Relaxed structures: AgCd2GaSe4

In AgCd2GaSe4, every Cd atom was replaced by Ca, Mn or Hg. Each began in the structure of AgCd2GaSe4, and the atoms and the lattice relaxed within its symmetry.

AgCd2GaSe4 (I-42m), relaxed in vdW-DF3-opt1 (Quantum ESPRESSO):
{"group": "I-42m", "cell": {"a": 6.031, "c": 11.628}, "sites": [["Ag", "2a", 0, 0, 0], ["Cd", "4d", 0, 0.5, 0.25], ["Ga", "2b", 0, 0, 0.5], ["Se", "8i", 0.236, 0.236, 0.6168]]}

AgCd2GaSe4 (I-42m), relaxed in PBE0 (our DFT code):
{"group": "I-42m", "cell": {"a": 6.09, "c": 11.642}, "sites": [["Ag", "2a", 0, 0, 0], ["Cd", "4d", 0, 0.5, 0.25], ["Ga", "2b", 0, 0, 0.5], ["Se", "8i", 0.2321, 0.2321, 0.6175]]}

AgCd2GaSe4 (I-42m), relaxed in LDA (SIESTA):
{"group": "I-42m", "cell": {"a": 5.98, "c": 11.524}, "sites": [["Ag", "2a", 0, 0, 0], ["Cd", "4d", 0, 0.5, 0.25], ["Ga", "2b", 0, 0, 0.5], ["Se", "8i", 0.237, 0.237, 0.6174]]}

AgCa2GaSe4 (I-42m), relaxed in r2SCAN (our DFT code):
{"group": "I-42m", "cell": {"a": 6.283, "c": 12.15}, "sites": [["Ag", "2a", 0, 0, 0], ["Ca", "4d", 0, 0.5, 0.25], ["Ga", "2b", 0, 0, 0.5], ["Se", "8i", 0.2286, 0.2286, 0.6087]]}

AgCa2GaSe4 (I-42m), relaxed in PBE0 (our DFT code):
{"group": "I-42m", "cell": {"a": 6.312, "c": 12.147}, "sites": [["Ag", "2a", 0, 0, 0], ["Ca", "4d", 0, 0.5, 0.25], ["Ga", "2b", 0, 0, 0.5], ["Se", "8i", 0.2276, 0.2276, 0.6089]]}

AgMn2GaSe4 (I-42m), spin-polarized, not the ground state, relaxed in PBE0 (our DFT code):
{"group": "I-42m", "cell": {"a": 6.003, "c": 11.368}, "sites": [["Ag", "2a", 0, 0, 0], ["Ga", "2b", 0, 0, 0.5], ["Mn", "4d", 0, 0.5, 0.25], ["Se", "8i", 0.2317, 0.2317, 0.6238]]}

AgMn2GaSe4 (I-42m), spin-polarized, not the ground state, relaxed in HSE06 (our DFT code):
{"group": "I-42m", "cell": {"a": 6.006, "c": 11.377}, "sites": [["Ag", "2a", 0, 0, 0], ["Ga", "2b", 0, 0, 0.5], ["Mn", "4d", 0, 0.5, 0.25], ["Se", "8i", 0.2318, 0.2318, 0.6238]]}

AgHg2GaSe4 (I-42m), relaxed in vdW-DF3-opt1 (Quantum ESPRESSO):
{"group": "I-42m", "cell": {"a": 6.051, "c": 11.768}, "sites": [["Ag", "2a", 0, 0, 0], ["Ga", "2b", 0, 0, 0.5], ["Hg", "4d", 0, 0.5, 0.25], ["Se", "8i", 0.2371, 0.2371, 0.6146]]}

AgHg2GaSe4 (I-42m), relaxed in PBE0 (our DFT code):
{"group": "I-42m", "cell": {"a": 6.098, "c": 11.705}, "sites": [["Ag", "2a", 0, 0, 0], ["Ga", "2b", 0, 0, 0.5], ["Hg", "4d", 0, 0.5, 0.25], ["Se", "8i", 0.2331, 0.2331, 0.6162]]}

AgMn2GaSe4 (I-42m), held on the lattice of AgCd2GaSe4, spin-polarized, relaxed in r2SCAN (our DFT code):
{"group": "I-42m", "cell": {"a": 6.082, "c": 11.608}, "sites": [["Ag", "2a", 0, 0, 0], ["Ga", "2b", 0, 0, 0.5], ["Mn", "4d", 0, 0.5, 0.25], ["Se", "8i", 0.231, 0.231, 0.6245]]}

AgMn2GaSe4 (I-42m), held on the lattice of AgCd2GaSe4, spin-polarized, relaxed in PBEsol (our DFT code):
{"group": "I-42m", "cell": {"a": 6.002, "c": 11.623}, "sites": [["Ag", "2a", 0, 0, 0], ["Ga", "2b", 0, 0, 0.5], ["Mn", "4d", 0, 0.5, 0.25], ["Se", "8i", 0.235, 0.235, 0.6257]]}

AgMn2GaSe4 (I-42m), held on the lattice of AgCd2GaSe4, spin-polarized, relaxed in PBE0 (our DFT code):
{"group": "I-42m", "cell": {"a": 6.09, "c": 11.642}, "sites": [["Ag", "2a", 0, 0, 0], ["Ga", "2b", 0, 0, 0.5], ["Mn", "4d", 0, 0.5, 0.25], ["Se", "8i", 0.2302, 0.2302, 0.6236]]}

AgMn2GaSe4 (I-42m), held on the lattice of AgCd2GaSe4, spin-polarized, relaxed in HSE06 (our DFT code):
{"group": "I-42m", "cell": {"a": 6.094, "c": 11.655}, "sites": [["Ag", "2a", 0, 0, 0], ["Ga", "2b", 0, 0, 0.5], ["Mn", "4d", 0, 0.5, 0.25], ["Se", "8i", 0.2303, 0.2303, 0.6237]]}
